Relaxed structures: MgCdO2

Biaxial strain was applied to MgCdO2 in the (0001) plane. Positive strain is tensile. Indices refer to the conventional cell of the ordered crystal (R3m). The atoms and the rest of the lattice relaxed, so that the only stress is the imposed one.

MgCdO2 (R3m), relaxed in PBEsol (Quantum ESPRESSO):
{"group": "R3m", "cell": {"a": 3.375, "c": 16.983}, "sites": [["Cd", "3a", 0, 0, 0.5038], ["Mg", "3a", 0, 0, 0.9998], ["O", "3a", 0, 0, 0.1146], ["O", "3a", 0, 0, 0.6327]]}

MgCdO2 (R3m), relaxed in rVV10 (VASP):
{"group": "R3m", "cell": {"a": 3.414, "c": 17.26}, "sites": [["Cd", "3a", 0, 0, 0.5039], ["Mg", "3a", 0, 0, 0.0001], ["O", "3a", 0, 0, 0.1135], ["O", "3a", 0, 0, 0.6335]]}

MgCdO2 (R3m), +1.2% biaxial strain in the (0001) plane, relaxed in r2SCAN (VASP):
{"group": "R3m", "cell": {"a": 3.413, "c": 16.921}, "sites": [["Cd", "3a", 0, 0, 0.5029], ["Mg", "3a", 0, 0, 0.9999], ["O", "3a", 0, 0, 0.1147], ["O", "3a", 0, 0, 0.6335]]}

MgCdO2 (R3m), +1.2% biaxial strain in the (0001) plane, relaxed in PBEsol (Quantum ESPRESSO):
{"group": "R3m", "cell": {"a": 3.416, "c": 16.824}, "sites": [["Cd", "3a", 0, 0, 0.4972], ["Mg", "3a", 0, 0, 0.0007], ["O", "3a", 0, 0, 0.3667], ["O", "3a", 0, 0, 0.8845]]}

MgCdO2 (R3m), +1.2% biaxial strain in the (0001) plane, relaxed in rVV10 (VASP):
{"group": "R3m", "cell": {"a": 3.455, "c": 17.108}, "sites": [["Cd", "3a", 0, 0, 0.5029], ["Mg", "3a", 0, 0, 0.9997], ["O", "3a", 0, 0, 0.1144], ["O", "3a", 0, 0, 0.634]]}

MgCdO2 (R3m), +2.4% biaxial strain in the (0001) plane, relaxed in r2SCAN (VASP):
{"group": "R3m", "cell": {"a": 3.454, "c": 16.766}, "sites": [["Cd", "3a", 0, 0, 0.5019], ["Mg", "3a", 0, 0, 0.9995], ["O", "3a", 0, 0, 0.1156], ["O", "3a", 0, 0, 0.634]]}

MgCdO2 (R3m), +2.4% biaxial strain in the (0001) plane, relaxed in PBEsol (Quantum ESPRESSO):
{"group": "R3m", "cell": {"a": 3.457, "c": 16.663}, "sites": [["Cd", "3a", 0, 0, 0.4983], ["Mg", "3a", 0, 0, 0.001], ["O", "3a", 0, 0, 0.3661], ["O", "3a", 0, 0, 0.8835]]}

MgCdO2 (R3m), +2.4% biaxial strain in the (0001) plane, relaxed in rVV10 (VASP):
{"group": "R3m", "cell": {"a": 3.496, "c": 16.955}, "sites": [["Cd", "3a", 0, 0, 0.4981], ["Mg", "3a", 0, 0, 0.0007], ["O", "3a", 0, 0, 0.3655], ["O", "3a", 0, 0, 0.8848]]}

MgCdO2 (R3m), +3.6% biaxial strain in the (0001) plane, relaxed in r2SCAN (VASP):
{"group": "R3m", "cell": {"a": 3.494, "c": 16.609}, "sites": [["Cd", "3a", 0, 0, 0.5008], ["Mg", "3a", 0, 0, 0.9992], ["O", "3a", 0, 0, 0.1166], ["O", "3a", 0, 0, 0.6345]]}

MgCdO2 (R3m), +3.6% biaxial strain in the (0001) plane, relaxed in PBEsol (Quantum ESPRESSO):
{"group": "R3m", "cell": {"a": 3.497, "c": 16.499}, "sites": [["Cd", "3a", 0, 0, 0.5006], ["Mg", "3a", 0, 0, 0.9986], ["O", "3a", 0, 0, 0.1174], ["O", "3a", 0, 0, 0.6344]]}

MgCdO2 (R3m), +3.6% biaxial strain in the (0001) plane, relaxed in rVV10 (VASP):
{"group": "R3m", "cell": {"a": 3.537, "c": 16.801}, "sites": [["Cd", "3a", 0, 0, 0.5009], ["Mg", "3a", 0, 0, 0.999], ["O", "3a", 0, 0, 0.1161], ["O", "3a", 0, 0, 0.635]]}

MgCdO2 (R3m), +3.6% biaxial strain in the (0001) plane, other dimensions held, relaxed in r2SCAN (VASP):
{"group": "R3m", "cell": {"a": 3.494, "c": 17.072}, "sites": [["Cd", "3a", 0, 0, 0.5018], ["Mg", "3a", 0, 0, 0.0001], ["O", "3a", 0, 0, 0.1157], ["O", "3a", 0, 0, 0.6334]]}

MgCdO2 (R3m), +3.6% biaxial strain in the (0001) plane, other dimensions held, relaxed in PBEsol (Quantum ESPRESSO):
{"group": "R3m", "cell": {"a": 3.497, "c": 16.983}, "sites": [["Cd", "3a", 0, 0, 0.5017], ["Mg", "3a", 0, 0, 0.9996], ["O", "3a", 0, 0, 0.1166], ["O", "3a", 0, 0, 0.6331]]}

MgCdO2 (R3m), +3.6% biaxial strain in the (0001) plane, other dimensions held, relaxed in rVV10 (VASP):
{"group": "R3m", "cell": {"a": 3.537, "c": 17.261}, "sites": [["Cd", "3a", 0, 0, 0.5018], ["Mg", "3a", 0, 0, 0.9999], ["O", "3a", 0, 0, 0.1153], ["O", "3a", 0, 0, 0.6339]]}
